Relaxed structures: KCdCO3F

In KCdCO3F, one O atom in 18 was replaced by N or Cl. All runs used one cell of 42 atoms, in which the atoms and the lattice relaxed.

N substituting for O in KCdCO3F (P-6c2), 1 in 18, spin-polarized, relaxed in r2SCAN:
42
Lattice="7.7055 4.5053 0 -0.0434 -8.9349 0 0 0 -8.8969" pbc="T T T"
F 7.624 -1.446 -8.896
K 5.098 0.045 -8.893
C 2.578 -7.381 -6.673
O 2.18 -6.148 -6.673
Cd 5.125 -5.837 -6.673
O 4.17 -3.796 -6.673
O 1.206 -3.355 -6.673
O 6.342 -3.292 -6.673
C 5.11 -2.916 -6.673
O 4.813 -1.666 -6.673
Cd 2.534 -1.551 -6.673
Cd 7.644 -1.431 -6.673
N 1.779 0.556 -6.673
O 6.748 0.627 -6.673
O 3.887 1.277 -6.673
C 7.677 1.513 -6.673
O 7.38 2.766 -6.673
K 5.098 0.045 -4.453
F 5.108 -5.85 -4.445
K 2.529 -4.47 -4.434
F 2.569 -1.584 -4.446
F 7.624 -1.446 -4.45
K 0.01 -0.018 -4.426
O 1.272 -7.775 -2.224
O 2.864 -6.216 -2.224
Cd 5.096 -5.899 -2.224
O 0.878 -3.913 -2.224
O 6.051 -3.845 -2.224
O 3.881 -3.352 -2.224
C 5.11 -2.97 -2.224
O 0.323 -1.754 -2.224
O 5.394 -1.714 -2.224
Cd 2.57 -1.51 -2.224
Cd 7.641 -1.458 -2.224
O 3.459 0.559 -2.224
O 6.437 1.19 -2.224
C 2.561 1.48 -2.224
C 7.684 1.511 -2.224
F 5.108 -5.85 -0.003
K 2.529 -4.47 -0.015
F 2.569 -1.584 -0.003
K 0.01 -0.018 -0.022

N substituting for O in KCdCO3F (P-6c2), 1 in 18, spin-polarized, relaxed in PBEsol:
42
Lattice="7.7285 4.5075 0 -0.0577 -8.915 0 0 0 -8.9109" pbc="T T T"
F 7.652 -1.452 -8.909
K 5.133 0.039 -8.903
C 2.575 -7.362 -6.683
O 2.199 -6.114 -6.683
Cd -0.033 -5.976 -6.683
Cd 5.109 -5.823 -6.683
O 4.173 -3.807 -6.683
O 1.228 -3.303 -6.683
O 6.334 -3.244 -6.683
C 5.088 -2.897 -6.683
O 4.755 -1.653 -6.683
Cd 2.503 -1.483 -6.683
N 1.762 0.583 -6.683
O 6.811 0.579 -6.683
O 3.9 1.267 -6.683
C 7.703 1.509 -6.683
O 7.35 2.752 -6.683
F 5.088 -5.846 -4.455
F 2.543 -1.557 -4.451
F 7.652 -1.452 -4.458
K 5.133 0.039 -4.463
K 2.533 -4.43 -4.44
K 0.004 -0.017 -4.436
O 1.27 -7.747 -2.228
O 2.878 -6.193 -2.228
Cd 5.089 -5.89 -2.228
O 0.868 -3.921 -2.228
O 6.037 -3.863 -2.228
O 3.878 -3.291 -2.228
C 5.124 -2.951 -2.228
O 0.342 -1.747 -2.228
O 5.454 -1.704 -2.228
Cd 2.564 -1.484 -2.228
Cd 7.675 -1.445 -2.228
O 3.474 0.55 -2.228
O 6.452 1.216 -2.228
C 2.58 1.482 -2.228
C 7.708 1.522 -2.228
F 5.088 -5.846 0
K 2.533 -4.43 -0.015
F 2.543 -1.557 -0.005
K 0.004 -0.017 -0.02

N substituting for O in KCdCO3F (P-6c2), 1 in 18, spin-polarized, relaxed in r2SCAN+rVV10:
42
Lattice="7.65 4.4716 0 -0.0439 -8.8667 0 0 0 -8.8468" pbc="T T T"
F 7.57 -1.437 -8.846
K 5.065 0.046 -8.843
C 2.561 -7.324 -6.635
O 2.187 -6.084 -6.635
Cd 5.085 -5.792 -6.635
O 4.117 -3.756 -6.635
O 1.202 -3.349 -6.635
O 6.298 -3.292 -6.635
C 5.072 -2.893 -6.635
O 4.798 -1.638 -6.635
Cd 2.516 -1.534 -6.635
Cd 7.593 -1.425 -6.635
N 1.742 0.565 -6.635
O 6.683 0.627 -6.635
O 3.863 1.241 -6.635
C 7.623 1.501 -6.635
O 7.342 2.757 -6.635
F 5.069 -5.809 -4.42
K 2.508 -4.435 -4.409
F 2.553 -1.568 -4.422
F 7.57 -1.437 -4.424
K 0.008 -0.021 -4.403
K 5.065 0.046 -4.427
O 1.259 -7.739 -2.212
O 2.822 -6.151 -2.212
Cd 5.055 -5.854 -2.212
O 0.891 -3.876 -2.212
O 6.026 -3.805 -2.212
O 3.848 -3.348 -2.212
C 5.071 -2.946 -2.212
O 0.304 -1.726 -2.212
O 5.334 -1.686 -2.212
Cd 2.552 -1.494 -2.212
Cd 7.584 -1.448 -2.212
O 3.456 0.566 -2.212
O 6.387 1.161 -2.212
C 2.542 1.47 -2.212
C 7.628 1.501 -2.212
F 5.069 -5.809 -0.003
K 2.508 -4.435 -0.014
F 2.553 -1.568 -0.002
K 0.008 -0.021 -0.021

Cl substituting for O in KCdCO3F (P-6c2), 1 in 18, relaxed in r2SCAN:
42
Lattice="7.9221 4.5649 0 -0.0483 -9.0453 0 0 0 -8.8825" pbc="T T T"
F 5.206 -5.951 -8.86
F 2.667 -1.626 -8.87
F 7.871 -1.5 -8.872
C 2.955 -7.157 -6.662
O 2.505 -6.033 -6.662
Cd 5.534 -5.776 -6.662
O 4.231 -3.74 -6.662
O 1.146 -3.587 -6.662
O 6.443 -3.488 -6.662
C -0.015 -3.027 -6.662
C 5.266 -2.965 -6.662
Cd 2.693 -1.895 -6.662
O 5.114 -1.688 -6.662
Cd 7.683 -1.362 -6.662
Cl 1.6 0.583 -6.662
O 6.846 0.817 -6.662
O 4.102 1.36 -6.662
O 7.813 2.825 -6.662
F 5.206 -5.951 -4.464
F 2.667 -1.626 -4.454
F 7.871 -1.5 -4.451
K 5.251 0.025 -4.394
K 2.563 -4.512 -4.34
K 7.749 -4.523 -4.255
O 1.317 -7.888 -2.221
O 2.905 -6.317 -2.221
Cd 5.16 -6.014 -2.221
O 0.838 -3.964 -2.221
O 6.116 -3.927 -2.221
O 3.963 -3.361 -2.221
C 5.203 -3.015 -2.221
O 0.331 -1.794 -2.221
O 5.535 -1.771 -2.221
Cd 2.611 -1.519 -2.221
Cd 7.832 -1.49 -2.221
O 3.52 0.571 -2.221
O 6.621 1.242 -2.221
C 2.61 1.486 -2.221
C 7.878 1.537 -2.221
K 7.749 -4.523 -0.186
K 2.563 -4.512 -0.101
K 5.251 0.025 -0.047

Cl substituting for O in KCdCO3F (P-6c2), 1 in 18, relaxed in PBEsol:
42
Lattice="7.9008 4.5181 0 0.0003 -9.0368 0 0 0 -8.8901" pbc="T T T"
F 0.019 -6.081 -8.872
F 5.262 -5.978 -8.871
F 2.747 -1.639 -8.874
C 2.928 -7.193 -6.668
O 2.443 -6.073 -6.668
Cd 5.547 -5.81 -6.668
O 4.272 -3.799 -6.668
O 1.172 -3.544 -6.668
O 6.488 -3.505 -6.668
C 5.298 -3.003 -6.668
Cd 2.746 -1.923 -6.668
O 5.121 -1.725 -6.668
Cd 7.701 -1.401 -6.668
Cl 1.605 0.498 -6.668
O 6.851 0.743 -6.668
O 4.062 1.371 -6.668
C 7.892 1.503 -6.668
O 7.755 2.789 -6.668
F 0.019 -6.081 -4.463
F 5.262 -5.978 -4.465
F 2.747 -1.639 -4.461
K 5.239 -0.006 -4.397
K 2.585 -4.524 -4.339
K 7.753 -4.534 -4.248
O 1.342 -7.859 -2.223
O 2.964 -6.313 -2.223
Cd 5.198 -6.042 -2.223
O 0.846 -3.962 -2.223
O 6.119 -3.96 -2.223
O 3.97 -3.352 -2.223
C 5.219 -3.029 -2.223
O 0.365 -1.778 -2.223
O 5.578 -1.787 -2.223
Cd 2.621 -1.532 -2.223
Cd 7.846 -1.523 -2.223
O 3.493 0.55 -2.223
O 6.609 1.227 -2.223
C 2.596 1.483 -2.223
C 7.872 1.507 -2.223
K 7.753 -4.534 -0.197
K 2.585 -4.524 -0.106
K 5.239 -0.006 -0.048

Cl substituting for O in KCdCO3F (P-6c2), 1 in 18, relaxed in r2SCAN+rVV10:
42
Lattice="7.8552 4.5281 0 -0.0518 -8.9656 0 0 0 -8.8357" pbc="T T T"
F 5.138 -5.917 -8.813
F 2.626 -1.572 -8.825
F 7.818 -1.485 -8.826
C 2.93 -7.111 -6.627
O 2.529 -5.966 -6.627
Cd 5.478 -5.743 -6.627
O 4.19 -3.697 -6.627
O 1.137 -3.586 -6.627
O 6.404 -3.468 -6.627
C -0.009 -2.996 -6.627
C 5.232 -2.934 -6.627
Cd 2.667 -1.856 -6.627
O 5.096 -1.655 -6.627
Cd 7.635 -1.333 -6.627
Cl 1.554 0.62 -6.627
O 6.767 0.837 -6.627
O 4.067 1.295 -6.627
O 7.783 2.82 -6.627
F 5.138 -5.917 -4.44
F 2.626 -1.572 -4.429
F 7.818 -1.485 -4.428
K 5.2 0.023 -4.374
K 2.546 -4.469 -4.327
K 7.677 -4.489 -4.24
O 1.295 -7.851 -2.209
O 2.84 -6.237 -2.209
Cd 5.101 -5.975 -2.209
O 0.852 -3.926 -2.209
O 6.07 -3.896 -2.209
O 3.916 -3.338 -2.209
C 5.154 -2.988 -2.209
O 0.297 -1.769 -2.209
O 5.482 -1.743 -2.209
Cd 2.575 -1.491 -2.209
Cd 7.769 -1.475 -2.209
O 3.517 0.589 -2.209
O 6.556 1.195 -2.209
C 2.583 1.477 -2.209
C 7.805 1.518 -2.209
K 7.677 -4.489 -0.178
K 2.546 -4.469 -0.091
K 5.2 0.023 -0.044
